Relaxed structures: SiS2

The outermost plane of S on both faces of a (110) film of SiS2 was replaced by O, Se or Te. The film has 15 atoms in its cell. They relaxed, at the in-plane lattice that an earlier step gave it.

A (110) film of SiS2, about 10 Å thick, relaxed in PBE (Quantum ESPRESSO):
15
Lattice="5.912 0.0091 0 -0.5201 5.8891 0 0 0 21.2546" pbc="T T F"
S 1.066 2.181 5.718
S 3.08 5.029 6.788
Si 2.339 3.018 6.939
S 3.459 2.139 8.52
Si 2.951 0.044 8.628
S 0.37 5.31 8.756
S 3.332 5.268 10.475
Si 5.902 0.018 10.627
S 0.443 2.108 10.779
S 0.136 5.054 12.499
Si 5.612 2.956 12.627
S 3.571 2.261 12.734
Si 2.595 3.298 14.315
S 0.659 2.38 14.467
S 3.315 4.641 15.536

A (110) film of SiS2, about 10 Å thick, with O for the outermost S, relaxed in PBE (Quantum ESPRESSO):
15
Lattice="5.912 0.0091 0 -0.5201 5.8891 0 0 0 22.8056" pbc="T T F"
O 1.081 2.366 7.138
S 3.048 4.99 7.548
Si 2.262 3.023 7.857
S 3.562 2.101 9.252
Si 2.968 0.035 9.393
S 0.385 5.317 9.526
S 3.352 5.239 11.234
Si -0.516 5.885 11.403
S 0.474 2.091 11.572
S 0.13 5.039 13.279
Si 5.623 2.939 13.412
S 3.619 2.162 13.553
Si 2.583 3.375 14.949
S 0.695 2.416 15.257
O 3.132 4.61 15.668

A (110) film of SiS2, about 10 Å thick, with Se for the outermost S, relaxed in PBE (Quantum ESPRESSO):
15
Lattice="5.912 0.0091 0 -0.5201 5.8891 0 0 0 22.8056" pbc="T T F"
Se 1.032 2.139 6.329
S 3.093 5.032 7.572
Si 2.352 3.017 7.69
S 3.441 2.142 9.299
Si 2.949 0.043 9.408
S 0.369 5.306 9.533
S 3.329 5.273 11.257
Si 5.901 0.019 11.403
S 0.438 2.111 11.549
S 0.14 5.056 13.273
Si 5.613 2.958 13.398
S 3.566 2.28 13.507
Si 2.597 3.286 15.115
S 0.657 2.367 15.234
Se 3.354 4.679 16.476

A (110) film of SiS2, about 10 Å thick, with Te for the outermost S, relaxed in PBE (Quantum ESPRESSO):
15
Lattice="5.912 0.0091 0 -0.5201 5.8891 0 0 0 22.8056" pbc="T T F"
Te 0.923 2.089 6.111
S 3.117 5.026 7.585
Si 2.359 3.013 7.667
S 3.425 2.137 9.295
Si 2.952 0.034 9.414
S 0.373 5.293 9.535
S 3.332 5.274 11.266
Si 5.906 0.014 11.403
S 0.438 2.108 11.539
S 0.154 5.053 13.271
Si 5.622 2.955 13.392
S 3.571 2.296 13.511
Si 2.603 3.28 15.139
S 0.665 2.344 15.221
Te 3.394 4.792 16.695
